Monoclinic TaPt2Se4Te2 from first principles

TaPt2Se4Te2 was modelled from VPt2Se4Te2 (C2/m; itself made from PtSe2 by substitution) by replacing V by Ta.

How was it computed?
Structure relaxed by PBEsol in the program GPAW.

Computing times, on virtual CPUs of a shared server
Method | k-points | One run
PBEsol (GPAW) | 6×6×6 | 2.3 min on 6 CPUs
rSCAN (VASP) | 6×6×6 | not given
One run is the wall time to compute the 9-atom cell from scratch, at fixed geometry with those k-points, plus any analysis of its bands, orbitals and charges, which differs between methods.

A machine-learned potential finds that this structure, once disturbed, distorts and gains at least 43 meV per atom. The density of states is a broadened average over interpolated bands, and can be 20% or more from the value at the Fermi level itself.

Where are the atoms?
The crystal is monoclinic (C2/m). Its primitive cell in POSCAR format:
TaPt2Se4Te2
1.0
-5.5338 3.2909 0.0963
5.5338 3.2909 0.0963
0 -0.4144 -5.7857
Ta Se Te Pt
1 4 2 2
Direct
0 0 0
0.6372 0.9685 0.7584
0.0315 0.3628 0.2416
0.9685 0.6372 0.7584
0.3628 0.0315 0.2416
0.3197 0.3197 0.7213
0.6803 0.6803 0.2787
0.6701 0.3299 0
0.3299 0.6701 0

What does the calculation predict?
Method | Formation energy (eV/atom) | Volume per atom (Å³) | Density of states at E_F (states/eV per atom)
PBEsol | −0.321 | 23.36 | 0.69

It has no band gap in PBEsol, and the states at the Fermi level are mainly Ta d and Pt d. Local-orbital PBE in the program CP2K has no result, as it didn't converge within the allowed steps. The machine-learned potential PET-OMat-S has no result, as it relaxes the crystal to another structure.